Relaxed structures: In3GaO6

Biaxial strain was applied to In3GaO6 in the (10-10) plane. Positive strain is tensile. The atoms and the rest of the lattice relaxed, so that the only stress is the imposed one.

In3GaO6 (R3), -1.6% biaxial strain in the (10-10) plane, relaxed in PBEsol (VASP):
10
Lattice="-4.6706 -2.6527 1.5892 -4.6706 2.6534 1.5903 -4.6607 -0.0007 -3.1502" pbc="T T T"
O -8.111 0.72 -1.776
O -5.839 -1.011 -1.706
In -12.031 0.009 0.037
In -8.981 0.009 0.006
In -5.084 -0.009 0.023
Ga -2.058 -0.003 -0.008
O -5.847 1.96 -0.038
O -8.107 -1.872 0.266
O -8.107 1.13 1.56
O -5.844 -0.933 1.783

In3GaO6 (R3), -0.8% biaxial strain in the (10-10) plane, relaxed in PBEsol (VASP):
10
Lattice="-4.707 -2.6744 1.573 -4.707 2.6748 1.5738 -4.7018 -0.0004 -3.1312" pbc="T T T"
O -8.177 0.73 -1.769
O -5.891 -1.022 -1.699
In -12.12 0.004 0.02
In -9.059 0.004 0.003
In -5.117 -0.004 0.012
Ga -2.078 -0.001 -0.004
O -5.895 1.971 -0.042
O -8.175 -1.884 0.254
O -8.174 1.143 1.542
O -5.894 -0.942 1.762

In3GaO6 (R3), +0.8% biaxial strain in the (10-10) plane, relaxed in PBEsol (VASP):
10
Lattice="-4.7794 -2.718 1.5404 -4.7794 2.7176 1.5397 -4.7848 0.0004 -3.0969" pbc="T T T"
O -8.307 0.75 -1.758
O -5.996 -1.043 -1.688
O -5.991 1.995 -0.055
In -12.298 -0.004 -0.02
In -9.214 -0.004 -0.004
In -5.182 0.004 -0.012
Ga -2.119 0.001 0.004
O -8.31 -1.909 0.226
O -8.309 1.169 1.503
O -5.991 -0.958 1.72

In3GaO6 (R3), +1.6% biaxial strain in the (10-10) plane, relaxed in PBEsol (VASP):
10
Lattice="-4.8153 -2.7398 1.5238 -4.8153 2.7389 1.5222 -4.8269 0.0009 -3.0819" pbc="T T T"
O -8.373 0.759 -1.754
O -6.049 -1.052 -1.684
O -6.039 2.008 -0.062
In -12.387 -0.008 -0.043
In -9.291 -0.009 -0.01
In -5.215 0.007 -0.025
Ga -2.139 0.002 0.007
O -8.377 -1.923 0.211
O -8.376 1.18 1.483
O -6.04 -0.966 1.698

In3GaO6 (R3), +1.6% biaxial strain in the (10-10) plane, other dimensions held, relaxed in PBEsol (VASP):
10
Lattice="-4.8191 -2.7393 1.5567 -4.8191 2.7393 1.5567 -4.8191 0 -3.1133" pbc="T T T"
O -8.373 0.757 -1.76
O -6.045 -1.05 -1.69
In -12.389 -0.004 -0.005
In -9.287 -0.005 0.006
In -5.214 0.004 -0.006
Ga -2.136 0.001 0.006
O -6.041 2.008 -0.048
O -8.378 -1.927 0.235
O -8.38 1.176 1.526
O -6.045 -0.961 1.737
